Computed properties of CSi13 (R3)

This crystal was modelled from GeSi13 (R3; itself made from Si by substitution) by replacing Ge by C.

How was it computed?
Structure relaxed by r2SCAN in our DFT code. Also run on that structure: the hybrid HSE03 (VASP). Relaxed separately: PBEsol (our DFT code).

Computing times, on virtual CPUs of a shared Intel Xeon (Granite Rapids) server
Method | k-points | One run
r2SCAN (our DFT code) | 4×4×4 | 60 s on 1 CPU
PBEsol (our DFT code) | 4×4×4 | 44 s on 1 CPU
SCAN (VASP) | 4×4×4 | not given
HSE03 (VASP) | 2×2×2 | not given
One run is the wall time to compute the 14-atom cell from scratch, at fixed geometry with those k-points, plus any analysis of its bands, orbitals and charges, which differs between methods.

The formation energy's elemental references include diamond-cubic C.

Where are the atoms?
The crystal is trigonal, R3 (No. 146, hexagonal axes), with a = 9.864 Å, c = 9.153 Å. Its sites are Si 3a (0, 0, 0.285), 9b (0.4295, 0.2807, 0.255), 9b (0.1877, 0.2414, 0.177), 9b (0.2041, 0.0371, 0.567), 9b (0.4792, 0.0925, 0.156); C 3a (0, 0, 0.498).

What is known of its stability?
At 0 K, PBEsol finds no imaginary vibration at the zone centre. In r2SCAN it is unstable against its elements.

What does the calculation predict?
Band gap (eV): r2SCAN gives 0.89, HSE03 gives 1.12, PBEsol gives 0.59
Formation energy (eV/atom): r2SCAN gives 0.053, PBEsol gives 0.049
Volume per atom (Å³): r2SCAN gives 18.36, PBEsol gives 18.23
Bulk modulus (GPa): r2SCAN gives 106, PBEsol gives 104

In r2SCAN the gap is indirect; the valence edge is mainly Si p; the conduction edge is mainly Si p and Si s. The tight-binding model GFN1-xTB disagrees on the volume per atom, giving 20.01 Å³.